Relaxed structures: Na3AlAs2

In Na3AlAs2, one As atom in 16 was replaced by P, Se or Sn. All runs used one cell of 48 atoms, in which the atoms and the lattice relaxed.

Na3AlAs2 (Ibam), relaxed in r2SCAN:
{"group": "Ibam", "cell": {"a": 6.933, "b": 13.549, "c": 6.168}, "sites": [["Al", "4b", 0, 0.5, 0.25], ["As", "8j", 0.2014, 0.3966, 0], ["Na", "4a", 0, 0, 0.25], ["Na", "8j", 0.188, 0.3112, 0.5]]}

Na3AlAs2 (Ibam), relaxed in PBEsol:
{"group": "Ibam", "cell": {"a": 6.913, "b": 13.533, "c": 6.172}, "sites": [["Al", "4b", 0, 0.5, 0.25], ["As", "8j", 0.2018, 0.3963, 0], ["Na", "4a", 0, 0, 0.25], ["Na", "8j", 0.1894, 0.3114, 0.5]]}

P substituting for As in Na3AlAs2 (Ibam), 1 in 16, relaxed in r2SCAN:
48
Lattice="6.9229 -0.0027 6.1587 6.9229 -0.0027 -6.1587 -0.0053 13.5261 -6.1587" pbc="T T T"
Na 6.928 13.519 -10.777
Na 5.615 9.322 -9.24
As 4.855 12.139 -9.232
Al 6.918 6.757 -7.7
Na 5.63 4.201 -6.159
As 8.317 5.358 -6.159
As 5.522 8.157 -6.159
Na 8.224 9.317 -6.159
Na 4.769 10.974 -6.159
Na 11.679 10.983 -6.159
As 2.063 12.119 -6.159
As 8.968 12.14 -6.159
Na 3.454 6.754 -4.62
Al 6.918 6.757 -4.617
Na 10.383 6.757 -4.621
As 8.994 1.407 -3.087
Na 4.773 2.54 -3.101
Na 11.695 2.537 -3.058
Na 1.31 4.217 -3.073
Na 8.233 4.215 -3.086
As 5.52 5.349 -3.078
As 12.443 5.347 -3.08
As 1.389 8.16 -3.083
As 8.312 8.157 -3.075
Na 5.615 9.322 -3.077
Na 2.147 10.985 -3.094
Na 9.07 10.983 -3.065
As 4.855 12.139 -3.085
Al 3.475 0.013 -1.517
Na 6.901 0.04 -1.527
Al 10.38 0 -1.544
Na 3.46 6.759 -1.538
Al 6.908 6.755 -1.537
Na 10.377 6.751 -1.539
Na 6.928 13.519 -1.54
P 4.798 1.334 0
As 11.79 1.389 0
Na 2.184 2.553 0
Na 9.123 2.568 0
Na 5.632 4.115 0
As 8.302 5.349 0
As 5.52 8.17 0
Na 8.225 9.309 0
Al 3.475 0.013 1.517
Na 6.901 0.04 1.527
Al 10.38 0 1.544
Al 6.908 6.755 1.537
As 8.994 1.407 3.087

P substituting for As in Na3AlAs2 (Ibam), 1 in 16, relaxed in PBEsol:
48
Lattice="6.9078 -0.003 6.1615 6.9078 -0.003 -6.1615 -0.006 13.5075 -6.1615" pbc="T T T"
Na 6.913 13.501 -10.782
Na 9.042 10.97 -9.255
As 4.846 12.117 -9.236
Al 6.903 6.747 -7.704
Na 5.611 4.196 -6.162
As 8.301 5.346 -6.162
As 5.507 8.149 -6.161
Na 8.211 9.302 -6.162
Na 4.764 10.961 -6.162
Na 11.661 10.97 -6.161
As 2.056 12.098 -6.162
As 8.944 12.12 -6.162
Na 3.446 6.744 -4.622
Al 6.903 6.747 -4.619
Na 10.36 6.747 -4.623
As 8.973 1.408 -3.089
Na 4.765 2.535 -3.1
Na 11.673 2.532 -3.061
Na 1.312 4.213 -3.074
Na 8.22 4.21 -3.087
As 5.505 5.338 -3.08
As 12.413 5.335 -3.082
As 8.295 8.15 -3.077
As 1.387 8.153 -3.085
Na 5.596 9.307 -3.079
Na 12.504 9.304 -3.083
Na 9.042 10.97 -3.068
As 4.846 12.117 -3.087
Al 3.468 0.012 -1.518
Na 6.884 0.044 -1.527
Al 10.357 -0.001 -1.545
Na 3.453 6.75 -1.538
Al 6.892 6.745 -1.538
Na 10.354 6.741 -1.54
Na 6.913 13.501 -1.541
P 4.789 1.336 0
As 11.767 1.389 0
Na 2.177 2.548 0
Na 9.101 2.563 0
Na 5.617 4.104 0
As 8.285 5.337 0
As 5.506 8.163 0
Na 8.213 9.293 0
Al 3.468 0.012 1.518
Na 6.884 0.044 1.527
Al 10.357 -0.001 1.545
Al 6.892 6.745 1.538
As 8.973 1.408 3.089

Se substituting for As in Na3AlAs2 (Ibam), 1 in 16, spin-polarized, relaxed in r2SCAN:
48
Lattice="6.9546 0.0044 6.1788 6.9546 0.0044 -6.1788 0.0086 13.5999 -6.1788" pbc="T T T"
Na 6.954 13.59 -10.812
Na 5.674 9.372 -9.272
As 4.885 12.209 -9.252
Na 9.154 10.981 -9.198
Al 3.412 13.544 -7.785
Al 6.968 6.794 -7.725
Na 5.652 4.268 -6.179
As 8.364 5.383 -6.179
As 5.569 8.193 -6.179
Na 8.252 9.369 -6.179
Na 4.762 10.977 -6.179
Na 11.738 11.023 -6.179
As 2.09 12.194 -6.179
As 9.041 12.219 -6.179
Na 3.489 6.808 -4.63
Al 6.968 6.794 -4.632
Na 10.44 6.802 -4.638
Al 3.412 13.544 -4.572
Na 4.786 2.606 -3.208
Na 9.154 10.981 -3.159
As 9.046 1.446 -3.108
Na 8.266 4.259 -3.081
As 5.564 5.397 -3.081
As 12.519 5.402 -3.098
As 1.406 8.197 -3.084
As 8.361 8.202 -3.094
Na 5.674 9.372 -3.086
As 4.885 12.209 -3.106
Na 11.741 2.61 -2.971
Na 6.977 0.038 -1.556
Al 10.429 0.022 -1.542
Na 3.485 6.797 -1.541
Al 6.963 6.81 -1.541
Na 10.444 6.813 -1.549
Na 6.954 13.59 -1.546
Se 4.842 1.394 0
As 11.836 1.421 0
Na 2.109 2.548 0
Na 9.156 2.625 0
Na 5.686 4.237 0
As 8.368 5.417 0
As 5.563 8.214 0
Na 8.261 9.371 0
Al 10.429 0.022 1.542
Al 6.963 6.81 1.541
Na 6.977 0.038 1.556
As 9.046 1.446 3.108
Na 8.266 4.259 3.081

Se substituting for As in Na3AlAs2 (Ibam), 1 in 16, spin-polarized, relaxed in PBEsol:
48
Lattice="6.9315 0.0027 6.1829 6.9315 0.0027 -6.1829 0.0052 13.5921 -6.1829" pbc="T T T"
Na 6.929 13.579 -10.818
Na 5.647 9.362 -9.277
As 4.868 12.195 -9.258
Na 9.109 10.976 -9.212
Al 3.403 13.539 -7.786
Al 6.942 6.788 -7.731
Na 5.621 4.27 -6.183
As 8.337 5.376 -6.183
As 5.547 8.189 -6.183
Na 8.23 9.36 -6.183
Na 4.75 10.969 -6.183
Na 11.713 11.015 -6.183
As 2.076 12.185 -6.183
As 9.011 12.205 -6.183
Na 3.474 6.804 -4.636
Al 6.942 6.788 -4.635
Na 10.402 6.798 -4.64
Al 3.403 13.539 -4.579
Na 4.786 2.602 -3.213
Na 9.109 10.976 -3.154
As 9.019 1.448 -3.108
Na 1.32 4.259 -3.1
Na 8.252 4.262 -3.083
As 5.537 5.391 -3.084
As 12.469 5.394 -3.099
As 1.402 8.192 -3.089
As 8.333 8.195 -3.094
Na 5.647 9.362 -3.089
As 4.868 12.195 -3.108
Na 11.718 2.604 -2.97
Na 6.955 0.027 -1.559
Al 10.402 0.019 -1.543
Na 3.471 6.795 -1.543
Al 6.935 6.802 -1.542
Na 10.405 6.806 -1.547
Na 6.929 13.579 -1.548
Se 4.82 1.393 0
As 11.803 1.424 0
Na 2.071 2.541 0
Na 9.122 2.619 0
Na 5.645 4.244 0
As 8.337 5.405 0
As 5.537 8.208 0
Na 8.232 9.363 0
Al 10.402 0.019 1.543
Al 6.935 6.802 1.542
Na 6.955 0.027 1.559
As 9.019 1.448 3.108

Sn substituting for As in Na3AlAs2 (Ibam), 1 in 16, spin-polarized, relaxed in r2SCAN:
48
Lattice="6.938 0.0199 6.1811 6.938 0.0199 -6.1811 0.0395 13.6771 -6.1811" pbc="T T T"
Na 6.944 13.681 -10.833
As 4.892 12.221 -9.305
Na 7.029 13.568 -7.815
Al 6.98 6.872 -7.719
Al 3.51 13.64 -7.746
Na 5.591 4.324 -6.181
As 8.356 5.441 -6.181
As 5.588 8.287 -6.181
Na 8.268 9.467 -6.181
Na 4.778 11.076 -6.181
Na 11.744 11.079 -6.181
As 2.093 12.248 -6.181
As 9.069 12.296 -6.181
Na 3.514 6.893 -4.634
Al 6.98 6.872 -4.644
Na 10.425 6.864 -4.631
Al 3.51 13.64 -4.616
Na 7.029 13.568 -4.547
As 9 1.415 -3.108
Na 4.764 2.65 -3.116
Na 11.702 2.67 -3.065
Na 8.237 4.257 -3.066
As 5.586 5.488 -3.101
As 12.524 5.508 -3.08
As 1.439 8.27 -3.075
As 8.377 8.29 -3.106
Na 5.66 9.404 -3.088
Na 12.598 9.423 -3.094
Na 2.215 11.064 -3.119
Na 9.153 11.084 -3.062
As 4.892 12.221 -3.057
Al 7.007 6.879 -1.558
Al 10.413 0.032 -1.548
Na 3.487 6.844 -1.55
Na 10.452 6.913 -1.548
Na 6.944 13.681 -1.529
As 11.767 1.474 0
Sn 5.02 1.599 0
Na 1.987 2.541 0
Na 8.923 2.549 0
Na 5.642 4.537 0
As 8.415 5.493 0
As 5.576 8.232 0
Na 8.251 9.446 0
Al 10.413 0.032 1.548
Al 7.007 6.879 1.558
As 9 1.415 3.108
Na 8.237 4.257 3.066

Sn substituting for As in Na3AlAs2 (Ibam), 1 in 16, spin-polarized, relaxed in PBEsol:
48
Lattice="6.9072 0.0132 6.1667 6.9072 0.0132 -6.1667 0.0261 13.7 -6.1667" pbc="T T T"
As 4.859 12.241 -9.268
Na 6.998 13.568 -7.773
Al 6.934 6.882 -7.701
Al 3.466 13.647 -7.705
Na 5.556 4.326 -6.167
As 8.309 5.449 -6.167
As 5.548 8.309 -6.167
Na 8.244 9.463 -6.167
Na 4.755 11.097 -6.167
Na 11.728 11.094 -6.167
As 2.043 12.241 -6.167
As 9.051 12.283 -6.167
Na 6.873 0.02 -4.638
Na 3.485 6.896 -4.625
Al 6.934 6.882 -4.633
Na 10.366 6.868 -4.617
Al 3.466 13.647 -4.629
Na 6.998 13.568 -4.56
As 8.97 1.415 -3.106
Na 4.757 2.65 -3.105
Na 11.664 2.664 -3.062
Na 8.2 4.259 -3.056
As 5.545 5.483 -3.097
As 12.452 5.496 -3.07
As 1.422 8.288 -3.072
As 8.329 8.302 -3.094
Na 5.613 9.416 -3.08
Na 12.52 9.429 -3.087
Na 2.185 11.078 -3.117
As 4.859 12.241 -3.065
Na 9.092 11.092 -3.05
Al 6.961 6.879 -1.553
Al 10.379 0.025 -1.547
Na 3.459 6.855 -1.55
Na 10.393 6.909 -1.542
As 11.712 1.483 0
Sn 5.012 1.599 0
Na 8.839 2.529 0
Na 2.034 2.587 0
Na 5.564 4.541 0
As 8.36 5.478 0
As 5.534 8.244 0
Na 8.224 9.428 0
Al 10.379 0.025 1.547
Al 6.961 6.879 1.553
As 8.97 1.415 3.106
Na 8.2 4.259 3.056
Na 6.873 0.02 4.638
